Crystal record: SnSc4Se7 (P-3m1)

SnSc4Se7 was modelled from SnSb4Te7 (P-3m1) by replacing Sb by Sc, then replacing Te by Se.

How was it computed?
The geometry is from r2SCAN+rVV10 (our DFT code, 500 eV cutoff) under symmetry constraints. Single-point runs followed with the hybrid HSE06 (our DFT code) and the hybrid HISS (our DFT code). Values from rVV10 (our DFT code) follow a separate relaxation.

Computing times, on virtual CPUs of a shared AMD EPYC server
Method | k-points | One run
r2SCAN+rVV10 (our DFT code) | 7×7×1 | 29 s on 1 CPU
r2SCAN+rVV10 (VASP) | 7×7×1 | not given
rVV10 (our DFT code) | 7×7×1 | 22 s on 1 CPU
r2SCAN+rVV10 (VASP, second run) | 7×7×1 | not given
HSE06 (our DFT code) | 4×4×1 | 30 s on 2 CPUs
HISS (our DFT code) | 4×4×1 | 34 s on 2 CPUs
One run is the wall time to compute the 12-atom cell from scratch, at fixed geometry with those k-points, plus any analysis of its bands, orbitals and charges, which differs between methods.

HISS is a doubly range-separated hybrid on PBE, with exact exchange only at middle range.

What does the calculation predict?
Property | Method and value
Band gap (eV) | r2SCAN+rVV10 gives 0.92, HSE06 gives 1.24, rVV10 gives 0.75, HISS gives 1.40
Formation energy (eV/atom) | r2SCAN+rVV10 gives −1.649, rVV10 gives −1.419
Volume per atom (Å³) | r2SCAN+rVV10 gives 24.69, rVV10 gives 25.39
Bulk modulus (GPa) | rVV10 gives 38
Harmonic-mean electron mass (m_e) | r2SCAN+rVV10 gives 1.240, rVV10 gives 3.040
Harmonic-mean hole mass (m_e) | r2SCAN+rVV10 gives 0.79, rVV10 gives 0.69
Shear modulus (GPa) | rVV10 gives 19

In r2SCAN+rVV10 the gap is indirect; the valence edge is mainly Se p; the conduction edge is mainly Sc d. VdW-DF2 in the program VASP disagrees on the volume per atom, giving 27.34 Å³.

What is known of its stability?
At 0 K, r2SCAN+rVV10 finds no imaginary vibration at the zone centre.

Where are the atoms?
Trigonal, P-3m1 (No. 164), with a = 3.910 Å, c = 22.378 Å
Sn 1a (0, 0, 0)
Sc 2d (1/3, 2/3, 0.1636), 2d (1/3, 2/3, 0.4212)
Se 1b (0, 0, 1/2), 2c (0, 0, 0.2218), 2d (2/3, 1/3, 0.3628), 2d (2/3, 1/3, 0.0850)

Sc has 6 Se at 2.61 to 2.86 Å; Sn has 6 Se at 2.95 Å.